Relaxed structures: HfTiGe2Si2

A uniaxial stress strained HfTiGe2Si2 along [001]. Positive strain is tensile. Indices refer to the conventional cell of the ordered crystal (C2). The atoms and the rest of the lattice relaxed, so that the only stress is the imposed one.

HfTiGe2Si2 (C2), relaxed in r2SCAN (VASP):
{"group": "C2", "cell": {"a": 5.018, "b": 8.609, "c": 5.074, "beta": 119.57}, "sites": [["Ge", "2a", 0, 0.8415, 0], ["Ge", "2b", 0, 0.5885, 0.5], ["Hf", "2b", 0, 0.249, 0.5], ["Si", "2a", 0, 0.1598, 0], ["Si", "2b", 0, 0.9125, 0.5], ["Ti", "2a", 0, 0.4987, 0]]}

HfTiGe2Si2 (C2), -1.6% uniaxial strain along [001], relaxed in r2SCAN (VASP):
{"group": "C2", "cell": {"a": 5.012, "b": 8.622, "c": 4.993, "beta": 118.91}, "sites": [["Ge", "2a", 0, 0.84, 0], ["Ge", "2b", 0, 0.5895, 0.5], ["Hf", "2b", 0, 0.2512, 0.5], ["Si", "2a", 0, 0.1579, 0], ["Si", "2b", 0, 0.9145, 0.5], ["Ti", "2a", 0, 0.4969, 0]]}

HfTiGe2Si2 (C2), -1.6% uniaxial strain along [001], relaxed in PBE (VASP):
{"group": "C2", "cell": {"a": 5.043, "b": 8.659, "c": 5.027, "beta": 118.87}, "sites": [["Ge", "2a", 0, 0.8389, 0], ["Ge", "2b", 0, 0.5887, 0.5], ["Hf", "2b", 0, 0.251, 0.5], ["Si", "2a", 0, 0.1591, 0], ["Si", "2b", 0, 0.9157, 0.5], ["Ti", "2a", 0, 0.4965, 0]]}

HfTiGe2Si2 (C2), -0.8% uniaxial strain along [001], relaxed in r2SCAN (VASP):
{"group": "C2", "cell": {"a": 5.014, "b": 8.616, "c": 5.033, "beta": 119.24}, "sites": [["Ge", "2a", 0, 0.8408, 0], ["Ge", "2b", 0, 0.589, 0.5], ["Hf", "2b", 0, 0.2501, 0.5], ["Si", "2a", 0, 0.1589, 0], ["Si", "2b", 0, 0.9135, 0.5], ["Ti", "2a", 0, 0.4978, 0]]}

HfTiGe2Si2 (C2), -0.8% uniaxial strain along [001], relaxed in PBE (VASP):
{"group": "C2", "cell": {"a": 5.045, "b": 8.651, "c": 5.068, "beta": 119.21}, "sites": [["Ge", "2a", 0, 0.8398, 0], ["Ge", "2b", 0, 0.5881, 0.5], ["Hf", "2b", 0, 0.2498, 0.5], ["Si", "2a", 0, 0.1602, 0], ["Si", "2b", 0, 0.9146, 0.5], ["Ti", "2a", 0, 0.4975, 0]]}

HfTiGe2Si2 (C2), +0.8% uniaxial strain along [001], relaxed in r2SCAN (VASP):
{"group": "C2", "cell": {"a": 5.022, "b": 8.604, "c": 5.077, "beta": 119.15}, "sites": [["Ge", "2a", 0, 0.1579, 0], ["Ge", "2b", 0, 0.912, 0.5], ["Hf", "2b", 0, 0.252, 0.5], ["Si", "2a", 0, 0.8393, 0], ["Si", "2b", 0, 0.5883, 0.5], ["Ti", "2a", 0, 0.5005, 0]]}

HfTiGe2Si2 (C2), +0.8% uniaxial strain along [001], relaxed in PBE (VASP):
{"group": "C2", "cell": {"a": 5.053, "b": 8.639, "c": 5.111, "beta": 119.12}, "sites": [["Ge", "2a", 0, 0.1585, 0], ["Ge", "2b", 0, 0.9131, 0.5], ["Hf", "2b", 0, 0.2524, 0.5], ["Si", "2a", 0, 0.8377, 0], ["Si", "2b", 0, 0.5874, 0.5], ["Ti", "2a", 0, 0.5009, 0]]}

HfTiGe2Si2 (C2), +1.6% uniaxial strain along [001], relaxed in r2SCAN (VASP):
{"group": "C2", "cell": {"a": 5.027, "b": 8.6, "c": 5.075, "beta": 118.64}, "sites": [["Ge", "2a", 0, 0.1572, 0], ["Ge", "2b", 0, 0.9124, 0.5], ["Hf", "2b", 0, 0.253, 0.5], ["Si", "2a", 0, 0.8385, 0], ["Si", "2b", 0, 0.5891, 0.5], ["Ti", "2a", 0, 0.4998, 0]]}

HfTiGe2Si2 (C2), +1.6% uniaxial strain along [001], relaxed in PBE (VASP):
{"group": "C2", "cell": {"a": 5.058, "b": 8.634, "c": 5.109, "beta": 118.6}, "sites": [["Ge", "2a", 0, 0.1578, 0], ["Ge", "2b", 0, 0.9136, 0.5], ["Hf", "2b", 0, 0.2535, 0.5], ["Si", "2a", 0, 0.8367, 0], ["Si", "2b", 0, 0.5883, 0.5], ["Ti", "2a", 0, 0.5001, 0]]}

HfTiGe2Si2 (C2), +1.6% uniaxial strain along [001], other dimensions held, relaxed in r2SCAN (VASP):
{"group": "C2", "cell": {"a": 5.038, "b": 8.61, "c": 5.101, "beta": 118.88}, "sites": [["Ge", "2a", 0, 0.1576, 0], ["Ge", "2b", 0, 0.9119, 0.5], ["Hf", "2b", 0, 0.2524, 0.5], ["Si", "2a", 0, 0.8391, 0], ["Si", "2b", 0, 0.5888, 0.5], ["Ti", "2a", 0, 0.5003, 0]]}

HfTiGe2Si2 (C2), +1.6% uniaxial strain along [001], other dimensions held, relaxed in PBE (VASP):
{"group": "C2", "cell": {"a": 5.069, "b": 8.645, "c": 5.136, "beta": 118.85}, "sites": [["Ge", "2a", 0, 0.1583, 0], ["Ge", "2b", 0, 0.913, 0.5], ["Hf", "2b", 0, 0.2528, 0.5], ["Si", "2a", 0, 0.8373, 0], ["Si", "2b", 0, 0.5879, 0.5], ["Ti", "2a", 0, 0.5006, 0]]}
